Relaxed structures: VCrCSi

The amount of Ta in VCrCSi was varied, by putting it in place of one V atom in cells of 28 and 16 atoms. In each cell the atoms and the lattice relaxed.

VCrCSi (R3m), spin-polarized, relaxed in r2SCAN (VASP):
{"group": "R3m", "cell": {"a": 2.92, "c": 18.604}, "sites": [["C", "3a", 0, 0, 0.2493], ["Cr", "3a", 0, 0, 0.5243], ["Si", "3a", 0, 0, 0.749], ["V", "3a", 0, 0, 0.9774]]}

Ta substituting for V in VCrCSi (R3m), 14.3% Ta, spin-polarized, relaxed in r2SCAN (VASP):
{"group": "R3", "cell": {"a": 7.799, "c": 18.471}, "sites": [["C", "3a", 0, 0, 0.7548], ["C", "9b", 0.0459, 0.2374, 0.4194], ["C", "9b", 0.1424, 0.7159, 0.7492], ["Cr", "3a", 0, 0, 0.4748], ["Cr", "9b", 0.0493, 0.2344, 0.1387], ["Cr", "9b", 0.1417, 0.7135, 0.4801], ["Si", "3a", 0, 0, 0.2484], ["Si", "9b", 0.0308, 0.4316, 0.5837], ["Si", "9b", 0.1664, 0.7224, 0.2515], ["Ta", "3a", 0, 0, 0.0068], ["V", "9b", 0.0447, 0.2343, 0.6918], ["V", "9b", 0.1403, 0.7073, 0.024]]}

Ta substituting for V in VCrCSi (R3m), 14.3% Ta, spin-polarized, relaxed in PBEsol (VASP):
{"group": "R3", "cell": {"a": 7.611, "c": 18.406}, "sites": [["C", "3a", 0, 0, 0.7591], ["C", "9b", 0.0494, 0.2383, 0.421], ["C", "9b", 0.1408, 0.7147, 0.7503], ["Cr", "3a", 0, 0, 0.4746], ["Cr", "9b", 0.0452, 0.234, 0.1376], ["Cr", "9b", 0.1373, 0.7131, 0.4775], ["Si", "3a", 0, 0, 0.248], ["Si", "9b", 0.0305, 0.4259, 0.5815], ["Si", "9b", 0.1485, 0.7026, 0.2493], ["Ta", "3a", 0, 0, 0.0083], ["V", "9b", 0.0398, 0.2293, 0.6937], ["V", "9b", 0.1458, 0.713, 0.0258]]}

Ta substituting for V in VCrCSi (R3m), 25% Ta, spin-polarized, relaxed in r2SCAN (VASP):
{"group": "R3m", "cell": {"a": 5.917, "c": 18.693}, "sites": [["C", "3a", 0, 0, 0.2476], ["C", "9b", 0.003, 0.5015, 0.2482], ["Cr", "3a", 0, 0, 0.5273], ["Cr", "9b", 0.1669, 0.3337, 0.8568], ["Si", "3a", 0, 0, 0.7456], ["Si", "9b", 0.1881, 0.3761, 0.0842], ["Ta", "3a", 0, 0, 0.9836], ["V", "9b", 0.0013, 0.5006, 0.9761]]}

Ta substituting for V in VCrCSi (R3m), 25% Ta, spin-polarized, relaxed in PBEsol (VASP):
{"group": "R3m", "cell": {"a": 5.806, "c": 18.384}, "sites": [["C", "3a", 0, 0, 0.2444], ["C", "9b", 0.0003, 0.5001, 0.2462], ["Cr", "3a", 0, 0, 0.5265], ["Cr", "9b", 0.0023, 0.5011, 0.5255], ["Si", "3a", 0, 0, 0.75], ["Si", "9b", 0.1881, 0.3762, 0.0866], ["Ta", "3a", 0, 0, 0.9836], ["V", "9b", 0.0024, 0.5012, 0.9735]]}
